Relaxed structures: Al2AsSb

In Al2AsSb, every Al atom was replaced by Ga or In. Each began in the structure of Al2AsSb, and the atoms and the lattice relaxed within its symmetry.

Al2AsSb (Pmm2), relaxed in LDA (Quantum ESPRESSO):
{"group": "Pmm2", "cell": {"a": 4.151, "b": 12.51, "c": 5.837}, "sites": [["Al", "1a", 0, 0, 0.9833], ["Al", "1d", 0.5, 0.5, 0.5151], ["Al", "2g", 0, 0.3477, 0.0163], ["Al", "2h", 0.5, 0.1818, 0.4816], ["As", "1b", 0, 0.5, 0.7521], ["As", "2h", 0.5, 0.346, 0.251], ["Sb", "1c", 0.5, 0, 0.251], ["Sb", "2g", 0, 0.1785, 0.7503]]}

Ga2AsSb (Pmm2), relaxed in LDA (Quantum ESPRESSO):
{"group": "Pmm2", "cell": {"a": 4.126, "b": 12.43, "c": 5.805}, "sites": [["As", "1b", 0, 0.5, 0.7536], ["As", "2h", 0.5, 0.3448, 0.2518], ["Ga", "1a", 0, 0, 0.9832], ["Ga", "1d", 0.5, 0.5, 0.515], ["Ga", "2g", 0, 0.3464, 0.0156], ["Ga", "2h", 0.5, 0.1806, 0.4824], ["Sb", "1c", 0.5, 0, 0.2494], ["Sb", "2g", 0, 0.1774, 0.7496]]}

In2AsSb (Pmm2), relaxed in LDA (Quantum ESPRESSO):
{"group": "Pmm2", "cell": {"a": 4.413, "b": 13.29, "c": 6.205}, "sites": [["As", "1b", 0, 0.5, 0.7527], ["As", "2h", 0.5, 0.3445, 0.2512], ["In", "1a", 0, 0, 0.9835], ["In", "1d", 0.5, 0.5, 0.5154], ["In", "2g", 0, 0.3457, 0.0154], ["In", "2h", 0.5, 0.1798, 0.4827], ["Sb", "1c", 0.5, 0, 0.2501], ["Sb", "2g", 0, 0.177, 0.7498]]}

Ga2AsSb (Pmm2), held on the lattice of Al2AsSb, relaxed in r2SCAN (VASP):
{"group": "Pmm2", "cell": {"a": 4.192, "b": 12.638, "c": 5.9}, "sites": [["As", "1b", 0, 0.5, 0.7544], ["As", "2h", 0.5, 0.3447, 0.2522], ["Ga", "1a", 0, 0, 0.9837], ["Ga", "1d", 0.5, 0.5, 0.5143], ["Ga", "2g", 0, 0.3465, 0.0154], ["Ga", "2h", 0.5, 0.1808, 0.4828], ["Sb", "1c", 0.5, 0, 0.2484], ["Sb", "2g", 0, 0.1773, 0.7492]]}

Ga2AsSb (Pmm2), held on the lattice of Al2AsSb, relaxed in PBEsol (VASP):
{"group": "Pmm2", "cell": {"a": 4.189, "b": 12.63, "c": 5.89}, "sites": [["As", "1b", 0, 0.5, 0.7539], ["As", "2h", 0.5, 0.3447, 0.2519], ["Ga", "1a", 0, 0, 0.9835], ["Ga", "1d", 0.5, 0.5, 0.5146], ["Ga", "2g", 0, 0.3465, 0.0154], ["Ga", "2h", 0.5, 0.1808, 0.4825], ["Sb", "1c", 0.5, 0, 0.2494], ["Sb", "2g", 0, 0.1773, 0.7495]]}

Ga2AsSb (Pmm2), held on the lattice of Al2AsSb, relaxed in LDA (Quantum ESPRESSO):
{"group": "Pmm2", "cell": {"a": 4.151, "b": 12.51, "c": 5.837}, "sites": [["As", "1b", 0, 0.5, 0.7537], ["As", "2h", 0.5, 0.3446, 0.2518], ["Ga", "1a", 0, 0, 0.9837], ["Ga", "1d", 0.5, 0.5, 0.5145], ["Ga", "2g", 0, 0.3465, 0.0153], ["Ga", "2h", 0.5, 0.1806, 0.4827], ["Sb", "1c", 0.5, 0, 0.2494], ["Sb", "2g", 0, 0.1773, 0.7496]]}
